Relaxed structures: LaUAs2

Films of LaUAs2 with (110) faces were cut to different thicknesses. Each has the bulk's composition, and bare surfaces. Indices refer to the conventional cell of the ordered crystal (P4/mmm). On the cubic axes of the simpler crystal in which U and La aren't told apart, (110) is of the type {100}. The in-plane lattice was held at the bulk's, and all atoms relaxed.

The (110) surface of LaUAs2 (P4/mmm), 5.9 Å film, spin-polarized, relaxed in PBEsol:
8
Lattice="5.8874 0 0 0 5.8955 0 0 0 15.9468" pbc="T T F"
As 2.944 0 6.363
La 0 0 6.463
As 0 2.948 6.483
U 2.944 2.948 6.776
U 2.944 0 9.171
As 0 0 9.464
La 0 2.948 9.484
As 2.944 2.948 9.584

The (110) surface of LaUAs2 (P4/mmm), 8.8 Å film, spin-polarized, relaxed in PBEsol:
12
Lattice="5.8874 0 0 0 5.8955 0 0 0 18.8936" pbc="T T F"
As 0 2.948 6.35
La 0 0 6.495
As 2.944 0 6.568
U 2.944 2.948 6.682
As 0 0 9.447
U 2.944 0 9.447
La 0 2.948 9.447
As 2.944 2.948 9.447
U 2.944 2.948 12.212
As 2.944 0 12.326
La 0 0 12.398
As 0 2.948 12.543

The (110) surface of LaUAs2 (P4/mmm), 11.8 Å film, spin-polarized, relaxed in PBEsol:
16
Lattice="5.8874 0 0 0 5.8955 0 0 0 21.8404" pbc="T T F"
As 0 2.948 6.349
La 0 0 6.455
As 2.944 0 6.56
U 2.944 2.948 6.746
As 0 0 9.395
U 2.944 0 9.436
La 0 2.948 9.44
As 2.944 2.948 9.538
As 2.944 0 12.302
La 0 0 12.4
As 0 2.948 12.446
U 2.944 2.948 12.404
U 2.944 0 15.095
As 2.944 2.948 15.281
La 0 2.948 15.385
As 0 0 15.491
